Triclinic C10H12N4O5Se from first principles

This crystal was modelled from C10H12N4O5S (P1) by replacing S by Se.

We optimised the atoms and lattice with plane-wave HSE06+D3 in VASP. For comparison we relaxed it with r2SCAN+D3(BJ) (our DFT code).

Computing times, on virtual CPUs of a shared AMD EPYC server
Method | k-points | One run
HSE06+D3 (VASP) | 3×2×2 | not given
r2SCAN+D3(BJ) (our DFT code) | 5×4×3 | 3.2 min on 1 CPU
mBJ (VASP) | 5×4×3 | not given
TASK (VASP) | 5×4×3 | not given
HISS (our DFT code) | 3×2×2 | 2.6 min on 1 CPU
One run is the wall time to compute the 32-atom cell from scratch, at fixed geometry with those k-points, plus any analysis of its bands, orbitals and charges, which differs between methods. Semilocal runs correct the energies, forces and stresses of HSE06+D3 (VASP) and HISS (our DFT code) for a coarse k-mesh, and a single run's time leaves them out.

The formation energy's elemental references include diamond-cubic C. HSE06+D3 (VASP): In tests on layered crystals, this functional mostly had a layer's own lattice within 1%, but put the layers 2 to 3% too far apart. The HSE06+D3 k-mesh is coarse, which can put its gap about 0.05 eV off.

The crystal is triclinic (P1). Its primitive cell in fractional coordinates:
a, b, c = 5.241, 7.129, 8.945 Å; α, β, γ = 110.74°, 96.7°, 99.92°
H 0.9322 0.7868 0.7235
H 0.6382 0.5347 0.3036
H 0.6746 0.7549 0.4739
H 0.3159 0.9314 0.2212
H 0.7838 0.9697 0.2294
H 0.9016 0.8015 0.0689
H 0.7492 0.1888 0.0898
H 0.5844 0.886 0.8746
H 0.2143 0.1316 0.9331
H 0.0227 0.4337 0.9762
H 0.0929 0.5009 0.1897
H 0.4055 0.6257 0.0271
C 0.8996 0.5525 0.4962
C 0.1517 0.3257 0.4944
C 0.2598 0.4267 0.6591
C 0.1945 0.6126 0.7449
C 0.4356 0.1111 0.5102
C 0.2068 0.0517 0.2376
C 0.9217 0.9624 0.1468
C 0.8755 0.0847 0.04
C 0.1493 0.2054 0.0471
C 0.1597 0.4283 0.076
N 0.0067 0.6661 0.6564
N 0.7172 0.6155 0.423
N 0.9741 0.3834 0.4123
N 0.2474 0.1558 0.4153
O 0.293 0.7334 0.8896
O 0.5445 0.9696 0.46
O 0.7602 0.9589 0.8743
O 0.325 0.194 0.1761
O 0.4202 0.532 0.0837
Se 0.5014 0.297 0.7316

At 0 K, rVV10 in our DFT code finds no imaginary vibration at the zone centre.

Property | Method and value
Band gap (eV) | HSE06+D3 gives 4.10, r2SCAN+D3(BJ) gives 3.31
Formation energy (eV/atom) | r2SCAN+D3(BJ) gives −0.390
Volume per atom (Å³) | HSE06+D3 gives 9.44, r2SCAN+D3(BJ) gives 9.33

In HSE06+D3 the gap is indirect. TASK in the program GPAW has no result, as it didn't converge within the allowed steps. The machine-learned potential MACE-MPA-0+D3(BJ) has no result, as it relaxes the crystal to another structure.